Relaxed structures: In3Al3P2Sb4

The amount of Si in In3Al3P2Sb4 was varied, by putting it in place of one P atom (next to 4 Al) in cells of 36 and 24 atoms. In each cell the atoms and the lattice relaxed.

Si substituting for P (next to 4 Al) in In3Al3P2Sb4 (P3m1), 16.7% Si, spin-polarized, relaxed in PBE (VASP):
{"group": "P31m", "cell": {"a": 7.568, "c": 21.681}, "sites": [["Al", "1a", 0, 0, 0.6587], ["Al", "2b", "1/3", "2/3", 0.6566], ["Al", "3c", 0, 0.3348, 0.8247], ["Al", "3c", 0, 0.6652, 0.5214], ["In", "1a", 0, 0, 0.1532], ["In", "2b", "1/3", "2/3", 0.1543], ["In", "3c", 0, 0.3307, 0.3403], ["In", "3c", 0, 0.6664, 0.9988], ["P", "1a", 0, 0, 0.0353], ["P", "2b", "1/3", "2/3", 0.0359], ["P", "2b", "1/3", "2/3", 0.5461], ["Sb", "3c", 0, 0.3321, 0.2091], ["Sb", "3c", 0, 0.3345, 0.701], ["Sb", "3c", 0, 0.6635, 0.3949], ["Sb", "3c", 0, 0.6677, 0.8669], ["Si", "1a", 0, 0, 0.5458]]}

Si substituting for P (next to 4 Al) in In3Al3P2Sb4 (P3m1), 25% Si, relaxed in PBE (VASP):
24
Lattice="2.1876 -3.7891 0 -4.3753 0 0 0 0 -43.5177" pbc="T T T"
In 0 0 -43.43
Sb 0 0 -40.559
Al -2.188 -1.263 -39.655
Sb -2.188 -1.263 -36.96
Al 0 -2.526 -36.038
P 0 -2.526 -33.649
Al 0 0 -33.058
Sb 0 0 -30.36
In -2.188 -1.263 -29.2
Sb -2.188 -1.263 -26.372
In 0 -2.526 -25.178
P 0 -2.526 -22.626
In 0 0 -21.813
Sb 0 0 -18.957
Al -2.188 -1.263 -18.031
Sb -2.188 -1.263 -15.355
Al 0 -2.526 -14.319
Si 0 -2.526 -11.862
Al 0 0 -11.319
Sb 0 0 -8.566
In -2.188 -1.263 -7.333
Sb -2.188 -1.263 -4.473
In 0 -2.526 -3.273
P 0 -2.526 -0.704
